Relaxed structures: ZrGa3

In ZrGa3, every Ga atom was replaced by Al, Si or Zn. Each began in the structure of ZrGa3, and the atoms and the lattice relaxed within its symmetry.

ZrSi3 (I4/mmm), unstable to distortion according to a learned potential, relaxed in PBE (VASP):
{"group": "I4/mmm", "cell": {"a": 3.805, "c": 8.861}, "sites": [["Si", "2b", 0, 0, 0.5], ["Si", "4d", 0, 0.5, 0.25], ["Zr", "2a", 0, 0, 0]]}

ZrZn3 (Fm-3m), relaxed in r2SCAN (GPAW):
{"group": "Fm-3m", "cell": {"a": 6.344}, "sites": [["Zn", "4b", 0, 0, 0.5], ["Zn", "8c", 0.25, 0.25, 0.25], ["Zr", "4a", 0, 0, 0]]}

ZrSi3 (I4/mmm), held on the lattice of ZrGa3, relaxed in PBE (VASP):
{"group": "I4/mmm", "cell": {"a": 3.918, "c": 9.182}, "sites": [["Si", "2b", 0, 0, 0.5], ["Si", "4d", 0, 0.5, 0.25], ["Zr", "2a", 0, 0, 0]]}
